Crystal record: Pb3HfTi2O9 (Cmmm)

The starting structure is that of PbTiO3 (Pm-3m), with 1/3 of the Ti replaced by Hf in one ordered arrangement.

We optimised the atoms and lattice with plane-wave LDA in VASP, keeping the symmetry. We then ran the hybrid PBE0 (VASP) on the result. For comparison we relaxed it with the machine-learned potential MACE-MPA-0.

Computing times, on virtual CPUs of a shared server
Method | k-points | One run
LDA (VASP) | 6×6×8 | 4 min on 8 CPUs
r2SCAN (VASP) | 6×6×8 | 5.2 min on 12 CPUs
PBE0 (VASP) | 3×3×4 | 16 min on 16 CPUs
MACE-MPA-0 | n/a | under 1 s on 1 CPU
One run is the wall time to compute the 15-atom cell from scratch, at fixed geometry with those k-points, plus any analysis of its bands, orbitals and charges, which differs between methods.

A machine-learned potential finds that this structure, once disturbed, distorts and gains at least 25 meV per atom. The PBE0 k-mesh misses a band edge, which was reached by a step of 0.23 eV along the LDA bands. Spin-orbit coupling is left out of the properties listed below, though the crystal holds Pb.

The crystal is orthorhombic (Cmmm). Its primitive cell in fractional coordinates:
a, b, c = 8.83, 8.83, 3.975 Å; α, β, γ = 90°, 90°, 143.12°
O 0.3475 0.1755 0.5
O 0 0 0
O 0.8245 0.6525 0.5
O 0.6525 0.8245 0.5
O 0.3277 0.6723 0
O 0.1755 0.3475 0.5
O 0 0.5 0.5
O 0.6723 0.3277 0
O 0.5 0 0.5
Ti 0.3335 0.6665 0.5
Ti 0.6665 0.3335 0.5
Hf 0 0 0.5
Pb 0.1765 0.8235 0
Pb 0.5 0.5 0
Pb 0.8235 0.1765 0

Hf has 6 O at 1.99 to 2.05 Å; Ti has 6 O at 1.90 to 1.99 Å.

Method | Band gap (eV) | Formation energy (eV/atom) | Volume per atom (Å³) | Harmonic-mean electron mass (m_e)
LDA | 1.95 | −2.743 | 12.40 | 0.682
PBE0 | 3.98 | n/a | n/a | n/a
MACE-MPA-0 | n/a | −2.523 | 13.24 | n/a

In LDA the gap is nearly direct; the valence edge is mainly O p and Pb s; the conduction edge is mainly Ti d.

At 0 K, MACE-MPA-0 finds it unstable, with imaginary vibration at the zone centre (down to 180i cm⁻¹).